Relaxed structures: MnCo4Ga3

In MnCo4Ga3, every Mn atom was replaced by Ti, Cr or Fe. Each began in the structure of MnCo4Ga3, and the atoms and the lattice relaxed within its symmetry.

MnCo4Ga3 (Pmmm), spin-polarized, relaxed in r2SCAN (VASP) (doubtful):
{"group": "Pmmm", "cell": {"a": 2.946, "b": 3.998, "c": 7.983}, "sites": [["Co", "1f", 0.5, 0.5, 0], ["Co", "1h", 0.5, 0.5, 0.5], ["Co", "2s", 0.5, 0, 0.2551], ["Ga", "1c", 0, 0, 0.5], ["Ga", "2r", 0, 0.5, 0.2423], ["Mn", "1a", 0, 0, 0]]}

TiCo4Ga3 (Pmmm), relaxed in PBEsol (GPAW):
{"group": "Pmmm", "cell": {"a": 3.043, "b": 3.953, "c": 7.868}, "sites": [["Co", "1f", 0.5, 0.5, 0], ["Co", "1h", 0.5, 0.5, 0.5], ["Co", "2s", 0.5, 0, 0.2487], ["Ga", "1c", 0, 0, 0.5], ["Ga", "2r", 0, 0.5, 0.2493], ["Ti", "1a", 0, 0, 0]]}

CrCo4Ga3 (Pmmm), spin-polarized, relaxed in PBEsol (GPAW):
{"group": "Pmmm", "cell": {"a": 2.814, "b": 4.053, "c": 8.082}, "sites": [["Co", "1f", 0.5, 0.5, 0], ["Co", "1h", 0.5, 0.5, 0.5], ["Co", "2s", 0.5, 0, 0.2475], ["Cr", "1a", 0, 0, 0], ["Ga", "1c", 0, 0, 0.5], ["Ga", "2r", 0, 0.5, 0.244]]}

FeCo4Ga3 (Pmmm), spin-polarized, relaxed in PBEsol (GPAW):
{"group": "Pmmm", "cell": {"a": 2.878, "b": 3.999, "c": 7.995}, "sites": [["Co", "1f", 0.5, 0.5, 0], ["Co", "1h", 0.5, 0.5, 0.5], ["Co", "2s", 0.5, 0, 0.2471], ["Fe", "1a", 0, 0, 0], ["Ga", "1c", 0, 0, 0.5], ["Ga", "2r", 0, 0.5, 0.2453]]}

TiCo4Ga3 (Pmmm), held on the lattice of MnCo4Ga3, spin-polarized, relaxed in r2SCAN (VASP):
{"group": "Pmmm", "cell": {"a": 2.947, "b": 3.998, "c": 7.982}, "sites": [["Co", "1f", 0.5, 0.5, 0], ["Co", "1h", 0.5, 0.5, 0.5], ["Co", "2s", 0.5, 0, 0.2486], ["Ga", "1c", 0, 0, 0.5], ["Ga", "2r", 0, 0.5, 0.2503], ["Ti", "1a", 0, 0, 0]]}

TiCo4Ga3 (Pmmm), held on the lattice of MnCo4Ga3, spin-polarized, relaxed in PBEsol (GPAW):
{"group": "Pmmm", "cell": {"a": 2.881, "b": 4.001, "c": 8.002}, "sites": [["Co", "1f", 0.5, 0.5, 0], ["Co", "1h", 0.5, 0.5, 0.5], ["Co", "2s", 0.5, 0, 0.2485], ["Ga", "1c", 0, 0, 0.5], ["Ga", "2r", 0, 0.5, 0.2489], ["Ti", "1a", 0, 0, 0]]}
